Crystal record: YNbO4 (Cmc21)

YNbO4 was built from LaTaO4 (Cmc21) by replacing Ta by Nb, then replacing La by Y.

How was it computed?
r2SCAN: meta-GGA DFT (our DFT code), gave the structure
HSE06: hybrid DFT (our DFT code), relaxed for itself
PBEsol: plane-wave DFT (our DFT code), relaxed for itself

Computing times, on virtual CPUs of a shared AMD EPYC server
Method | k-points | One run
r2SCAN (our DFT code) | 7×5×7 | 94 s on 1 CPU
PBEsol (our DFT code) | 7×5×7 | 59 s on 1 CPU
r2SCAN+rVV10 (our DFT code) | 7×5×7 | 48 s on 1 CPU
TM (VASP) | 7×5×7 | not given
DD-r2SCANH (VASP) | 4×3×4 | not given
HSE06 (our DFT code) | 4×3×4 | 84 s on 1 CPU
One run is the wall time to compute the 12-atom cell from scratch, at fixed geometry with those k-points, plus any analysis of its bands, orbitals and charges, which differs between methods. One run of DD-r2SCANH (VASP) leaves out the run for its permittivity. Semilocal runs correct the energies, forces and stresses of HSE06 (our DFT code) for a coarse k-mesh, and a single run's time leaves them out.

The HSE06 k-mesh is coarse, which can put its gap about 0.05 eV off.

Where are the atoms?
The crystal is orthorhombic (Cmc21). Its primitive cell in POSCAR format:
YNbO4
1.0
3.8324 0 0
0 0 5.4271
1.9162 -7.5615 0
O Y Nb
8 2 2
Direct
0.0975 0.0965 0.8049
0.9025 0.5965 0.1951
0.2972 0.7538 0.4056
0.7028 0.2538 0.5944
0.3355 0.2575 0.329
0.6645 0.7575 0.671
0.475 0.8797 0.0501
0.525 0.3797 0.9499
0.1915 0.4687 0.617
0.8085 0.9687 0.383
0.4155 0.5298 0.1691
0.5845 0.0298 0.8309

What does the calculation predict?
Band gap (eV): r2SCAN gives 3.46, HSE06 gives 4.54, PBEsol gives 3.00
Formation energy (eV/atom): r2SCAN gives −3.357, HSE06 gives −3.210, PBEsol gives −3.148
Volume per atom (Å³): r2SCAN gives 13.11, HSE06 gives 13.10, PBEsol gives 12.98
Mean static permittivity: r2SCAN gives 36.9, PBEsol gives 36.4

In r2SCAN the gap is indirect; the valence edge is mainly O p; the conduction edge is mainly Nb d.

What has been measured?
A sample of this composition has been made, with a cell that fits C2/c (quoted by Mindat.org (n.d.)).

What is known of its stability?
At 0 K, r2SCAN finds no imaginary vibration at the zone centre, though the machine-learned potential MACE-MPA-0 finds it unstable, with imaginary vibration in a supercell of 48 atoms (down to 36i cm⁻¹).